Relaxed structures: Ca2Sn3O8

A uniaxial stress strained Ca2Sn3O8 along [010]. Positive strain is tensile. Indices refer to the conventional cell of the ordered crystal (C2/m). The atoms and the rest of the lattice relaxed, so that the only stress is the imposed one.

Ca2Sn3O8 (C2/m), relaxed in optB88-vdW (CP2K):
{"group": "C2/m", "cell": {"a": 11.416, "b": 6.468, "c": 5.425, "beta": 110.93}, "sites": [["Ca", "4i", 0.2188, 0.5, 0.153], ["O", "4i", 0.1031, 0, 0.4153], ["O", "4i", 0.1101, 0.5, 0.4435], ["O", "8j", 0.1107, 0.2198, 0.8981], ["Sn", "2a", 0, 0, 0], ["Sn", "4h", 0, 0.2632, 0.5]]}

Ca2Sn3O8 (C2/m), -2% uniaxial strain along [010], relaxed in r2SCAN (our DFT code):
{"group": "C2/m", "cell": {"a": 11.394, "b": 6.222, "c": 5.376, "beta": 110.35}, "sites": [["Ca", "4i", 0.2204, 0.5, 0.1577], ["O", "4i", 0.1015, 0, 0.4116], ["O", "4i", 0.109, 0.5, 0.4416], ["O", "8j", 0.1085, 0.2226, 0.8951], ["Sn", "2a", 0, 0, 0], ["Sn", "4h", 0, 0.2611, 0.5]]}

Ca2Sn3O8 (C2/m), -2% uniaxial strain along [010], relaxed in PBEsol (our DFT code):
{"group": "C2/m", "cell": {"a": 11.355, "b": 6.222, "c": 5.38, "beta": 110.27}, "sites": [["Ca", "4i", 0.2202, 0.5, 0.1564], ["O", "4i", 0.1028, 0, 0.4121], ["O", "4i", 0.1097, 0.5, 0.44], ["O", "8j", 0.1099, 0.2228, 0.8957], ["Sn", "2a", 0, 0, 0], ["Sn", "4h", 0, 0.2611, 0.5]]}

Ca2Sn3O8 (C2/m), -2% uniaxial strain along [010], relaxed in optB88-vdW (CP2K):
{"group": "C2/m", "cell": {"a": 11.44, "b": 6.339, "c": 5.467, "beta": 110.62}, "sites": [["Ca", "4i", 0.2194, 0.5, 0.1557], ["O", "4i", 0.1032, 0, 0.4133], ["O", "4i", 0.1111, 0.5, 0.4439], ["O", "8j", 0.1103, 0.2219, 0.8958], ["Sn", "2a", 0, 0, 0], ["Sn", "4h", 0, 0.2624, 0.5]]}

Ca2Sn3O8 (C2/m), -1% uniaxial strain along [010], relaxed in r2SCAN (our DFT code):
{"group": "C2/m", "cell": {"a": 11.377, "b": 6.286, "c": 5.356, "beta": 110.46}, "sites": [["Ca", "4i", 0.2201, 0.5, 0.1561], ["O", "4i", 0.1014, 0, 0.4126], ["O", "4i", 0.1085, 0.5, 0.4415], ["O", "8j", 0.1087, 0.2216, 0.8961], ["Sn", "2a", 0, 0, 0], ["Sn", "4h", 0, 0.2615, 0.5]]}

Ca2Sn3O8 (C2/m), -1% uniaxial strain along [010], relaxed in PBEsol (our DFT code):
{"group": "C2/m", "cell": {"a": 11.338, "b": 6.285, "c": 5.36, "beta": 110.39}, "sites": [["Ca", "4i", 0.2199, 0.5, 0.155], ["O", "4i", 0.1027, 0, 0.4131], ["O", "4i", 0.1092, 0.5, 0.4398], ["O", "8j", 0.1101, 0.2218, 0.8968], ["Sn", "2a", 0, 0, 0], ["Sn", "4h", 0, 0.2614, 0.5]]}

Ca2Sn3O8 (C2/m), -1% uniaxial strain along [010], relaxed in optB88-vdW (CP2K):
{"group": "C2/m", "cell": {"a": 11.427, "b": 6.404, "c": 5.446, "beta": 110.76}, "sites": [["Ca", "4i", 0.2191, 0.5, 0.1543], ["O", "4i", 0.1031, 0, 0.4142], ["O", "4i", 0.1105, 0.5, 0.4436], ["O", "8j", 0.1105, 0.2209, 0.8969], ["Sn", "2a", 0, 0, 0], ["Sn", "4h", 0, 0.2627, 0.5]]}

Ca2Sn3O8 (C2/m), +1% uniaxial strain along [010], relaxed in r2SCAN (our DFT code):
{"group": "C2/m", "cell": {"a": 11.347, "b": 6.413, "c": 5.314, "beta": 110.73}, "sites": [["Ca", "4i", 0.2194, 0.5, 0.1533], ["O", "4i", 0.1013, 0, 0.4146], ["O", "4i", 0.1076, 0.5, 0.4414], ["O", "8j", 0.1091, 0.2196, 0.8982], ["Sn", "2a", 0, 0, 0], ["Sn", "4h", 0, 0.2623, 0.5]]}

Ca2Sn3O8 (C2/m), +1% uniaxial strain along [010], relaxed in PBEsol (our DFT code):
{"group": "C2/m", "cell": {"a": 11.307, "b": 6.412, "c": 5.318, "beta": 110.66}, "sites": [["Ca", "4i", 0.2192, 0.5, 0.1523], ["O", "4i", 0.1026, 0, 0.4152], ["O", "4i", 0.1082, 0.5, 0.4396], ["O", "8j", 0.1105, 0.2199, 0.899], ["Sn", "2a", 0, 0, 0], ["Sn", "4h", 0, 0.2622, 0.5]]}

Ca2Sn3O8 (C2/m), +1% uniaxial strain along [010], relaxed in optB88-vdW (CP2K):
{"group": "C2/m", "cell": {"a": 11.408, "b": 6.533, "c": 5.403, "beta": 111.12}, "sites": [["Ca", "4i", 0.2185, 0.5, 0.1518], ["O", "4i", 0.1031, 0, 0.4164], ["O", "4i", 0.1095, 0.5, 0.4432], ["O", "8j", 0.111, 0.2188, 0.8995], ["Sn", "2a", 0, 0, 0], ["Sn", "4h", 0, 0.2636, 0.5]]}

Ca2Sn3O8 (C2/m), +2% uniaxial strain along [010], relaxed in r2SCAN (our DFT code):
{"group": "C2/m", "cell": {"a": 11.333, "b": 6.476, "c": 5.293, "beta": 110.88}, "sites": [["Ca", "4i", 0.2191, 0.5, 0.1519], ["O", "4i", 0.1013, 0, 0.4156], ["O", "4i", 0.1071, 0.5, 0.4414], ["O", "8j", 0.1093, 0.2187, 0.8994], ["Sn", "2a", 0, 0, 0], ["Sn", "4h", 0, 0.2627, 0.5]]}

Ca2Sn3O8 (C2/m), +2% uniaxial strain along [010], relaxed in PBEsol (our DFT code):
{"group": "C2/m", "cell": {"a": 11.293, "b": 6.476, "c": 5.296, "beta": 110.81}, "sites": [["Ca", "4i", 0.2189, 0.5, 0.151], ["O", "4i", 0.1026, 0, 0.4163], ["O", "4i", 0.1078, 0.5, 0.4396], ["O", "8j", 0.1108, 0.219, 0.9001], ["Sn", "2a", 0, 0, 0], ["Sn", "4h", 0, 0.2627, 0.5]]}

Ca2Sn3O8 (C2/m), +2% uniaxial strain along [010], relaxed in optB88-vdW (CP2K):
{"group": "C2/m", "cell": {"a": 11.4, "b": 6.598, "c": 5.38, "beta": 111.34}, "sites": [["Ca", "4i", 0.2182, 0.5, 0.1507], ["O", "4i", 0.1031, 0, 0.4176], ["O", "4i", 0.1092, 0.5, 0.4436], ["O", "8j", 0.1113, 0.2179, 0.9011], ["Sn", "2a", 0, 0, 0], ["Sn", "4h", 0, 0.2641, 0.5]]}

Ca2Sn3O8 (C2/m), +2% uniaxial strain along [010], other dimensions held, relaxed in r2SCAN (our DFT code):
{"group": "C2/m", "cell": {"a": 11.361, "b": 6.476, "c": 5.335, "beta": 110.58}, "sites": [["Ca", "4i", 0.2188, 0.5, 0.1518], ["O", "4i", 0.1007, 0, 0.4135], ["O", "4i", 0.1063, 0.5, 0.4394], ["O", "8j", 0.1088, 0.2188, 0.8969], ["Sn", "2a", 0, 0, 0], ["Sn", "4h", 0, 0.2622, 0.5]]}

Ca2Sn3O8 (C2/m), +2% uniaxial strain along [010], other dimensions held, relaxed in PBEsol (our DFT code):
{"group": "C2/m", "cell": {"a": 11.322, "b": 6.476, "c": 5.339, "beta": 110.52}, "sites": [["Ca", "4i", 0.2186, 0.5, 0.1508], ["O", "4i", 0.102, 0, 0.4141], ["O", "4i", 0.107, 0.5, 0.4375], ["O", "8j", 0.1103, 0.219, 0.8976], ["Sn", "2a", 0, 0, 0], ["Sn", "4h", 0, 0.2621, 0.5]]}

Ca2Sn3O8 (C2/m), +2% uniaxial strain along [010], other dimensions held, relaxed in optB88-vdW (CP2K):
{"group": "C2/m", "cell": {"a": 11.417, "b": 6.598, "c": 5.425, "beta": 110.93}, "sites": [["Ca", "4i", 0.2179, 0.5, 0.1504], ["O", "4i", 0.1027, 0, 0.415], ["O", "4i", 0.1084, 0.5, 0.4414], ["O", "8j", 0.1109, 0.2181, 0.8979], ["Sn", "2a", 0, 0, 0], ["Sn", "4h", 0, 0.2635, 0.5]]}
